Relaxed structures: Sc2Bi2Sb2Te9

One point defect at a time was put into a sheet of Sc2Bi2Sb2Te9: Sb-on-Sc antisite (site 1 of 2); Te vacancy (site 3 of 9); Sb-on-Te antisite (site 8 of 9). The perfect cell has 30 atoms. Its lattice was held, and the atoms relaxed.

A sheet of Sc2Bi2Sb2Te9, relaxed in r2SCAN:
30
Lattice="11.3849 0.0056 0 -1.5912 8.3513 0 0 0 20.7023" pbc="T T F"
Te 8.04 3.696 6.528
Te 7.245 7.872 6.528
Te 4.732 0.901 6.771
Te 0.974 2.347 6.821
Te 3.936 5.077 6.771
Te 0.179 6.523 6.821
Bi 9.79 1.865 8.208
Bi 8.995 6.041 8.208
Sb 5.636 3.237 8.255
Sb 4.841 7.413 8.255
Sc 2.371 0.452 8.556
Sc 1.575 4.627 8.556
Te 3.18 2.769 10.241
Te 2.384 6.945 10.241
Te 0.014 0.003 10.37
Te -0.782 4.178 10.37
Te 7.412 1.412 10.465
Te 6.617 5.588 10.465
Sc 8.205 3.727 12.164
Sc 7.409 7.903 12.164
Bi 4.959 0.945 12.444
Bi 4.163 5.12 12.444
Sb 0.792 2.315 12.497
Sb -0.004 6.491 12.497
Te 9.702 1.851 13.853
Te 8.906 6.027 13.853
Te 5.928 3.293 14.018
Te 5.132 7.469 14.018
Te 2.39 0.454 14.149
Te 1.595 4.63 14.149

A sheet of Sc2Bi2Sb2Te9, relaxed in PBEsol:
30
Lattice="11.2217 0.0045 0 -1.5691 8.2353 0 0 0 20.7023" pbc="T T F"
Te 7.906 3.641 6.561
Te 7.121 7.759 6.561
Te 4.633 0.882 6.812
Te 1.002 2.322 6.842
Te 3.849 5 6.812
Te 0.218 6.439 6.842
Bi 9.658 1.84 8.228
Bi 8.873 5.958 8.228
Sb 5.55 3.191 8.313
Sb 4.765 7.308 8.313
Sc 2.336 0.445 8.583
Sc 1.552 4.563 8.583
Te 3.128 2.73 10.284
Te 2.344 6.847 10.284
Te 0.019 0.004 10.377
Te 7.303 1.391 10.415
Te -0.766 4.121 10.377
Te 6.518 5.509 10.415
Sc 8.077 3.673 12.132
Sc 7.293 7.791 12.132
Bi 4.887 0.931 12.422
Sb 0.784 2.283 12.446
Bi 4.102 5.049 12.422
Sb 0 6.401 12.446
Te 9.532 1.819 13.812
Te 8.747 5.937 13.812
Te 5.882 3.255 13.997
Te 5.097 7.372 13.997
Te 2.364 0.449 14.116
Te 1.58 4.566 14.116

A neutral Sb-on-Sc antisite (site 1 of 2) in a sheet of Sc2Bi2Sb2Te9, 30-atom cell, relaxed in r2SCAN:
30
Lattice="11.3849 0.0056 0 -1.5912 8.3513 0 0 0 20.7023" pbc="T T F"
Te 8.054 3.696 6.555
Te 7.246 7.875 6.559
Te 4.853 0.925 6.657
Te 0.915 2.44 6.728
Te 0.162 6.415 6.727
Te 3.955 5.082 6.783
Sb 2.412 0.457 8.297
Bi 9.77 1.858 8.262
Sb 5.635 3.264 8.308
Bi 8.976 6.042 8.265
Sb 4.846 7.391 8.3
Sc 1.624 4.637 8.598
Te 3.206 2.833 10.268
Te 2.431 6.895 10.277
Te -0.773 4.181 10.375
Te 9.734 8.344 10.428
Te 7.405 1.419 10.466
Te 6.609 5.579 10.452
Sc 8.206 3.721 12.182
Sc 7.397 7.907 12.186
Bi 4.096 5.106 12.421
Bi 4.953 0.945 12.485
Sb 0.785 2.306 12.502
Sb -0.013 6.496 12.497
Te 9.698 1.851 13.87
Te 8.901 6.022 13.859
Te 5.936 3.306 14.02
Te 5.111 7.454 14.032
Te 2.383 0.455 14.159
Te 1.597 4.629 14.166

A neutral Sb-on-Sc antisite (site 1 of 2) in a sheet of Sc2Bi2Sb2Te9, 30-atom cell, relaxed in PBEsol:
30
Lattice="11.2217 0.0045 0 -1.5691 8.2353 0 0 0 20.7023" pbc="T T F"
Te 7.92 3.639 6.578
Te 7.125 7.765 6.586
Te 4.79 0.912 6.678
Te 0.927 2.434 6.75
Te 3.864 5.005 6.819
Te 0.188 6.307 6.751
Sb 2.383 0.452 8.335
Bi 9.642 1.835 8.282
Sb 5.557 3.215 8.346
Bi 8.851 5.957 8.283
Sb 4.776 7.29 8.348
Sc 1.598 4.572 8.627
Te 3.149 2.777 10.304
Te 2.38 6.81 10.311
Te 7.291 1.396 10.424
Te -0.759 4.125 10.386
Te 6.502 5.499 10.424
Te 9.609 8.229 10.424
Sc 8.083 3.669 12.149
Sc 7.28 7.794 12.154
Bi 4.043 5.035 12.421
Bi 4.878 0.931 12.453
Sb 0.775 2.276 12.452
Sb -0.006 6.405 12.455
Te 9.523 1.815 13.831
Te 8.742 5.934 13.82
Te 5.89 3.27 14.003
Te 5.075 7.355 14.015
Te 2.356 0.451 14.127
Te 1.573 4.561 14.145

A neutral Te vacancy (site 3 of 9) in a sheet of Sc2Bi2Sb2Te9, 30-atom cell, relaxed in r2SCAN:
29
Lattice="11.3849 0.0056 0 -1.5912 8.3513 0 0 0 20.7023" pbc="T T F"
Te 8.033 3.681 6.539
Te 7.228 7.884 6.541
Te 1.053 2.324 6.842
Te 3.98 5.085 6.816
Te 0.204 6.558 6.853
Bi 9.806 1.868 8.174
Sb 5.619 3.063 8.182
Bi 8.978 6.037 8.203
Sb 4.764 7.572 8.182
Sc 1.629 4.638 8.539
Sc 2.222 0.419 8.701
Te 3.217 2.744 10.221
Te 2.411 6.98 10.219
Te 7.417 1.409 10.445
Te -0.766 4.184 10.369
Te 6.597 5.589 10.445
Te 9.774 8.353 10.389
Sc 8.22 3.753 12.137
Sc 7.381 7.874 12.184
Bi 4.961 0.95 12.422
Bi 4.201 5.121 12.41
Sb 0.794 2.335 12.536
Sb 0.015 6.48 12.54
Te 9.684 1.854 13.842
Te 8.916 6.023 13.871
Te 5.94 3.299 13.996
Te 5.119 7.462 14.019
Te 2.407 0.462 14.167
Te 1.602 4.632 14.176

A neutral Te vacancy (site 3 of 9) in a sheet of Sc2Bi2Sb2Te9, 30-atom cell, relaxed in PBEsol:
29
Lattice="11.2217 0.0045 0 -1.5691 8.2353 0 0 0 20.7023" pbc="T T F"
Te 7.886 3.614 6.59
Te 7.083 7.779 6.582
Te 1.089 2.303 6.859
Te 3.898 5.01 6.882
Te 0.233 6.468 6.879
Bi 9.687 1.839 8.196
Bi 8.832 5.959 8.232
Sb 5.52 2.983 8.275
Sb 4.658 7.5 8.27
Sc 1.601 4.574 8.566
Sc 2.25 0.42 8.687
Te 3.154 2.709 10.284
Te 2.368 6.872 10.284
Te 0.019 0.002 10.386
Te 7.311 1.387 10.398
Te -0.749 4.13 10.375
Te 6.463 5.501 10.367
Sc 8.089 3.716 12.094
Sc 7.281 7.747 12.131
Bi 4.892 0.936 12.419
Bi 4.126 5.044 12.406
Sb 0.782 2.3 12.473
Sb 0.023 6.395 12.479
Te 9.494 1.817 13.772
Te 8.759 5.933 13.823
Te 5.904 3.263 13.981
Te 5.102 7.365 13.997
Te 2.378 0.457 14.132
Te 1.584 4.567 14.143

A neutral Sb-on-Te antisite (site 8 of 9) in a sheet of Sc2Bi2Sb2Te9, 30-atom cell, relaxed in r2SCAN:
30
Lattice="11.3849 0.0056 0 -1.5912 8.3513 0 0 0 20.7023" pbc="T T F"
Te 8.044 3.704 6.531
Te 7.231 7.883 6.528
Te 4.743 0.911 6.783
Te 1.005 2.354 6.793
Te 3.943 5.09 6.799
Te 0.193 6.536 6.786
Bi 9.798 1.89 8.229
Bi 9.025 6.04 8.191
Sb 5.653 3.242 8.282
Sb 4.878 7.441 8.263
Sc 2.372 0.461 8.533
Sc 1.563 4.625 8.532
Te 3.168 2.769 10.217
Te 2.364 6.942 10.22
Te -0.779 4.189 10.331
Te 0.042 0.012 10.394
Te 7.447 1.424 10.42
Te 6.628 5.597 10.441
Sc 8.219 3.718 12.125
Sc 7.416 7.915 12.141
Bi 4.148 5.111 12.38
Bi 4.798 0.899 12.488
Sb 0.828 2.238 12.621
Sb 0 6.533 12.61
Te 9.676 1.839 13.861
Te 5.92 3.28 13.95
Te 8.863 6.008 13.854
Te 5.112 7.464 13.96
Te 1.619 4.624 14.16
Sb 2.398 0.433 14.262

A neutral Sb-on-Te antisite (site 8 of 9) in a sheet of Sc2Bi2Sb2Te9, 30-atom cell, relaxed in PBEsol:
30
Lattice="11.2217 0.0045 0 -1.5691 8.2353 0 0 0 20.7023" pbc="T T F"
Te 7.906 3.648 6.563
Te 7.115 7.769 6.57
Te 4.644 0.891 6.827
Te 1.025 2.328 6.805
Te 3.854 5.014 6.846
Te 0.236 6.453 6.799
Bi 9.668 1.866 8.247
Bi 8.909 5.957 8.214
Sb 5.572 3.198 8.338
Sb 4.8 7.337 8.33
Sc 2.33 0.453 8.554
Sc 1.531 4.558 8.555
Te 3.106 2.725 10.254
Te 2.315 6.842 10.255
Te 0.045 0.01 10.396
Te 7.325 1.402 10.39
Te -0.749 4.131 10.36
Te 6.538 5.52 10.392
Sc 8.1 3.669 12.097
Sc 7.306 7.801 12.115
Bi 4.08 5.037 12.354
Bi 4.731 0.888 12.453
Sb 0.822 2.207 12.564
Sb 0.004 6.448 12.555
Te 9.507 1.808 13.821
Te 8.705 5.918 13.818
Te 5.875 3.241 13.92
Te 5.075 7.366 13.932
Te 1.607 4.562 14.121
Sb 2.368 0.429 14.235
